Relaxed structures: Cu2HgZn

Films of Cu2HgZn with (110) faces were cut to different thicknesses. Each has the bulk's composition, and bare surfaces. Indices refer to the conventional cell of the ordered crystal (Pmmm). On the tetragonal axes of the simpler crystal in which Cu and Zn aren't told apart, (110) is of the type {110}. The in-plane lattice was held at the bulk's, and all atoms relaxed.

The (110) surface of Cu2HgZn (Pmmm), 4.3 Å film, relaxed in PBEsol (Quantum ESPRESSO):
8
Lattice="6.224 0 0 0 4.2422 0 0 0 15.138" pbc="T T F"
Zn 0 0.031 6.323
Hg 3.112 0.033 6.343
Cu 1.317 2.153 6.67
Cu 4.907 2.153 6.67
Cu 1.317 0.041 8.468
Cu 4.907 0.041 8.468
Zn 0 2.162 8.815
Hg 3.112 2.161 8.795

The (110) surface of Cu2HgZn (Pmmm), 6.4 Å film, relaxed in PBEsol (Quantum ESPRESSO):
12
Lattice="6.224 0 0 0 4.2422 0 0 0 17.276" pbc="T T F"
Hg 3.112 0.026 6.246
Zn 0 0.019 6.439
Cu 1.337 2.14 6.585
Cu 4.887 2.14 6.585
Cu 1.366 0.048 8.638
Cu 4.858 0.048 8.638
Zn 0 2.169 8.638
Hg 3.112 2.169 8.638
Cu 1.337 2.198 10.691
Cu 4.887 2.198 10.691
Zn 0 0.077 10.837
Hg 3.112 0.07 11.03

The (110) surface of Cu2HgZn (Pmmm), 8.6 Å film, relaxed in PBEsol (Quantum ESPRESSO):
16
Lattice="6.224 0 0 0 4.2422 0 0 0 19.414" pbc="T T F"
Zn 0 0.06 6.25
Hg 3.112 0.06 6.274
Cu 1.285 2.181 6.714
Cu 4.939 2.181 6.714
Cu 1.339 0.06 8.401
Cu 4.886 0.06 8.401
Hg 3.112 2.181 8.701
Zn 0 2.181 8.874
Zn 0 0.06 10.541
Hg 3.112 0.06 10.713
Cu 1.339 2.181 11.013
Cu 4.886 2.181 11.013
Cu 1.285 0.06 12.7
Cu 4.939 0.06 12.7
Hg 3.112 2.181 13.14
Zn 0 2.181 13.164
